Crystal record: NaCuSe (P-6m2)

NaCuSe was built from KCuSe (P-6m2) by replacing K by Na.

VASP relaxed the cell in HSE06, with PBE PAW potentials (Na_pv, Cu, Se), a 520 eV cutoff, Gaussian smearing of 0.1 eV, 25% exact exchange screened at 0.2 1/Å, and energies, forces and stresses corrected to twice the k-points along each axis by r2SCAN's change. That geometry also served for PBEsol+SOC (VASP). A copy was also relaxed with r2SCAN (VASP) and the machine-learned potential SevenNet-l3i5.

Computing times, on virtual CPUs of a shared Intel Xeon server
Method | k-points | One run
HSE06 (VASP) | 6×6×5 | 5.8 min on 8 CPUs
r2SCAN (VASP) | 10×10×8 | 2 min on 1 CPU
PBEsol+SOC (VASP) | 10×10×8 | 3.4 min on 1 CPU
MN15-L (VASP) | 10×10×8 | 17 min on 1 CPU
SevenNet-l3i5 | n/a | under 1 s on 1 CPU
One run is the wall time to compute the 3-atom cell from scratch, at fixed geometry with those k-points, plus any analysis of its bands, orbitals and charges, which differs between methods. Semilocal runs correct the energies, forces and stresses of HSE06 (VASP) for a coarse k-mesh, and a single run's time leaves them out.

The density of states is a broadened average over interpolated bands, and can be 20% or more from the value at the Fermi level itself.

Property | Method and value
Band gap (eV) | HSE06 gives 0.91, r2SCAN gives 0.29, PBEsol+SOC gives 0.00
Formation energy (eV/atom) | HSE06 gives −0.757, r2SCAN gives −0.726, SevenNet-l3i5 gives −0.603
Volume per atom (Å³) | HSE06 gives 20.83, r2SCAN gives 20.37, SevenNet-l3i5 gives 20.95
Bulk modulus (GPa) | SevenNet-l3i5 gives 41
Density of states at E_F (states/eV per atom) | PBEsol+SOC gives 0.04
Shear modulus (GPa) | SevenNet-l3i5 gives 14
Debye temperature from elasticity (K) | SevenNet-l3i5 gives 219
Highest phonon at Γ (cm⁻¹) | SevenNet-l3i5 gives 212

In HSE06 the conduction edge is mainly Se s, Cu s and Cu d. Local-orbital vdW-DF in the program SIESTA disagrees on the volume per atom, giving 22.45 Å³.

At 0 K, PBEsol in the program VASP finds no imaginary vibration at the zone centre.

The crystal is hexagonal (P-6m2). Its primitive cell in POSCAR format:
NaCuSe
1.0
4.1132 0 0
-2.0566 3.5621 0
0 0 4.2641
Na Cu Se
1 1 1
Direct
0 0 0
0.3333 0.6667 0.5
0.6667 0.3333 0.5